Relaxed structures: CuBSe2

In CuBSe2, one Se atom in 16 (3-fold site) was replaced by P or I. All runs used one cell of 32 atoms, in which the atoms and the lattice relaxed.

CuBSe2 (C2/m), relaxed in PBEsol (VASP):
{"group": "C2/m", "cell": {"a": 10.033, "b": 7.112, "c": 4.006, "beta": 96.56}, "sites": [["B", "4i", 0.0402, 0, 0.3297], ["Cu", "4e", 0.25, 0.25, 0], ["Se", "4g", 0, 0.2269, 0], ["Se", "4i", 0.2466, 0, 0.395]]}

P substituting for Se (3-fold site) in CuBSe2 (C2/m), 1 in 16, relaxed in r2SCAN (VASP):
32
Lattice="0.7794 0 -8.0379 -0.3897 -7.1211 4.019 -10.2195 0 0.0343" pbc="T T T"
B -9.195 0 -6.622
P -7.262 0 -6.471
Se -2.023 0 -5.613
Se -7.032 -3.416 -5.539
B -4.991 -3.565 -5.305
B 0.018 0 -5.333
Cu -7.137 -1.318 -4.449
Cu -2.169 -5.334 -3.981
Se -4.804 -5.164 -3.96
Se -4.598 -1.94 -4.008
Cu -2.172 -1.758 -3.994
Se 0.275 -1.607 -4.005
Se -9.76 -5.508 -3.942
Cu -7.308 -5.217 -3.779
B -4.436 -3.55 -2.659
B -9.554 0 -2.663
Se -7.506 0 -2.492
Se -2.38 -3.546 -2.434
Se -7.422 -3.705 -1.52
Se -2.276 0 -1.483
B -5.381 -3.556 -1.286
B -0.216 0 -1.275
Cu -7.526 -5.803 -0.43
Se -0.115 -5.515 0.014
Cu -2.562 -5.363 0.025
Se -4.988 -5.181 0.011
Cu -2.559 -1.787 0.038
Se -5.194 -1.958 0.059
Se -10.149 -1.613 0.077
Cu -7.698 -1.905 0.24
B -4.826 -3.571 1.36
Se -2.77 -3.575 1.584

P substituting for Se (3-fold site) in CuBSe2 (C2/m), 1 in 16, relaxed in PBEsol (VASP):
32
Lattice="0.8536 0 -7.9161 -0.4268 -6.9681 3.9581 -10.1406 0 0.1359" pbc="T T T"
B -9.057 0 -6.439
P -7.124 0 -6.27
Se -1.943 0 -5.576
Se -6.939 -3.328 -5.435
B 0.085 0 -5.254
B -4.906 -3.485 -5.172
Cu -7.051 -1.288 -4.244
Cu -2.125 -5.218 -3.898
Se -4.72 -5.087 -3.851
Se -4.53 -1.86 -3.9
Cu -2.1 -1.724 -3.914
Se 0.353 -1.605 -3.945
Se -9.669 -5.35 -3.788
Cu -7.211 -5.111 -3.69
B -4.375 -3.469 -2.57
B -9.443 0 -2.51
Se -2.331 -3.47 -2.299
Se -7.408 0 -2.254
Se -7.366 -3.641 -1.477
Se -2.269 0 -1.511
B -0.224 0 -1.26
B -5.333 -3.483 -1.214
Cu -7.478 -5.681 -0.286
Se -0.074 -5.363 0.013
Cu -2.526 -5.244 0.044
Se -4.957 -5.108 0.058
Se -5.147 -1.881 0.107
Cu -2.552 -1.75 0.06
Se -10.096 -1.618 0.17
Cu -7.638 -1.857 0.268
B -4.802 -3.499 1.388
Se -2.758 -3.498 1.659

I substituting for Se (3-fold site) in CuBSe2 (C2/m), 1 in 16, relaxed in r2SCAN (VASP):
32
Lattice="0.7397 0.069 -8.1331 -0.3429 -7.4046 4.1314 -10.1297 0.0368 -0.0056" pbc="T T T"
B -9.226 0.066 -6.835
I -6.926 0.066 -6.501
Se -6.951 -3.727 -5.672
Se -2.009 0.01 -5.553
B -4.913 -3.681 -5.355
B 0.049 0.009 -5.393
Cu -7.223 -1.802 -4.18
Se -4.5 -5.293 -4.072
Se 0.35 -1.627 -4.092
Se 0.268 -5.743 -3.974
Cu -2.126 -5.458 -4.027
Se -4.719 -2.092 -3.995
Cu -2.187 -1.821 -4.033
Cu -7.916 -4.275 -3.617
B -4.389 -3.727 -2.687
B -9.492 0.01 -2.744
Se -2.334 -3.599 -2.453
Se -7.445 -0.089 -2.506
Se -2.374 0.003 -1.595
Se -7.383 -3.743 -1.387
B -0.329 -0.018 -1.379
B -5.305 -3.768 -1.287
Cu -7.45 -1.538 -0.471
Cu -2.493 -1.943 -0.117
Se -4.948 -2.12 -0.015
Se -0.029 -1.615 -0.043
Se 0.01 -5.804 0.09
Se -5.033 -5.337 0.094
Cu -2.517 -5.639 0.189
Cu -7.601 -5.398 0.375
B -4.719 -3.697 1.387
Se -2.666 -3.688 1.562

I substituting for Se (3-fold site) in CuBSe2 (C2/m), 1 in 16, relaxed in PBEsol (VASP):
32
Lattice="0.8082 0.0499 -8.0459 -0.3776 -7.2408 4.0708 -10.0646 0.0364 0.0857" pbc="T T T"
B -9.087 0.053 -6.67
Se -6.859 -3.646 -5.603
Se -1.947 -0.01 -5.523
B -4.835 -3.626 -5.251
B 0.105 -0.008 -5.337
Cu -7.115 -1.727 -4.109
Se 0.288 -5.608 -3.962
Cu -2.08 -5.354 -3.989
Se -4.44 -5.239 -3.987
Se 0.387 -1.646 -4.045
Se -4.641 -2.035 -3.91
Cu -2.135 -1.772 -3.934
Cu -7.909 -4.097 -3.568
B -4.344 -3.669 -2.617
B -9.393 -0.004 -2.631
Se -7.354 -0.087 -2.385
Se -2.299 -3.539 -2.348
I -7.194 -7.151 -2.248
Se -2.336 -0.025 -1.62
B -0.298 -0.028 -1.367
Se -7.339 -3.649 -1.334
B -5.27 -3.698 -1.23
Cu -7.4 -1.495 -0.341
Cu -2.458 -1.939 -0.111
Se -4.911 -2.052 0.029
Se 0.003 -1.619 -0.037
Se 0.001 -5.657 0.067
Se -5.014 -5.266 0.136
Cu -2.511 -5.546 0.203
Cu -7.568 -5.277 0.42
B -4.704 -3.625 1.414
Se -2.658 -3.631 1.615
